Computed properties of Cs2Rb2Cl3Br (P4mm)

The starting structure is that of CsCl (Pm-3m), with 1/2 of the Cs replaced by Rb and 1/4 of the Cl replaced by Br in one ordered arrangement.

How was it computed?
Our DFT code relaxed the cell in PBE, with our DFT code's soft PAW datasets, plane waves to 420 eV, Gaussian smearing of 0.02 eV. That geometry also served for the hybrid B3LYP (Quantum ESPRESSO). A copy was also relaxed with the machine-learned potential PET-MAD-S 1.6.

The formation energy's elemental references include the Br2 molecule.

What does the calculation predict?
Property | Method and value
Band gap (eV) | PBE gives 4.58, B3LYP gives 6.14
Formation energy (eV/atom) | PBE gives −1.906, PET-MAD-S 1.6 gives −2.198
Volume per atom (Å³) | PBE gives 35.92, PET-MAD-S 1.6 gives 34.20
Mean static permittivity | PBE gives 10.7
Bulk modulus (GPa) | PBE gives 15
Harmonic-mean electron mass (m_e) | PBE gives 0.360

In PBE the gap is nearly direct; the valence edge is mainly Br p and Cl p. mBJ in the program VASP has no result, as it failed a test of convergence.

What is known of its stability?
At 0 K, PBE finds no imaginary vibration at the zone centre, though PET-MAD-S 1.6 finds a vibration that is very soft or unstable.

Where are the atoms?
data_Cs2Rb2Cl3Br
_symmetry_space_group_name_H-M 'P4mm'
_symmetry_Int_Tables_number 99
_cell_length_a 5.874
_cell_length_b 5.874
_cell_length_c 8.329
_cell_angle_alpha 90
_cell_angle_beta 90
_cell_angle_gamma 90
loop_
_atom_site_label
_atom_site_fract_x
_atom_site_fract_y
_atom_site_fract_z
Cl1 0 0 0.7427
Cl2 0.5 0.5 0.2564
Cl3 0.5 0.5 0.738
Br1 0 0 0.2627
Rb1 0 0.5 0.5046
Cs1 0 0.5 0.9955

Computing times, on virtual CPUs of a shared Intel Xeon (Granite Rapids) server
Method | k-points | One run
PBE (our DFT code) | 4×4×3 | 32 s on 1 CPU
r2SCAN (our DFT code) | 4×4×3 | 25 s on 1 CPU
B3LYP (Quantum ESPRESSO) | 2×2×2 | not given
PET-MAD-S 1.6 | n/a | under 1 s on 1 CPU
One run is the wall time to compute the 8-atom cell from scratch, at fixed geometry with those k-points, plus any analysis of its bands, orbitals and charges, which differs between methods.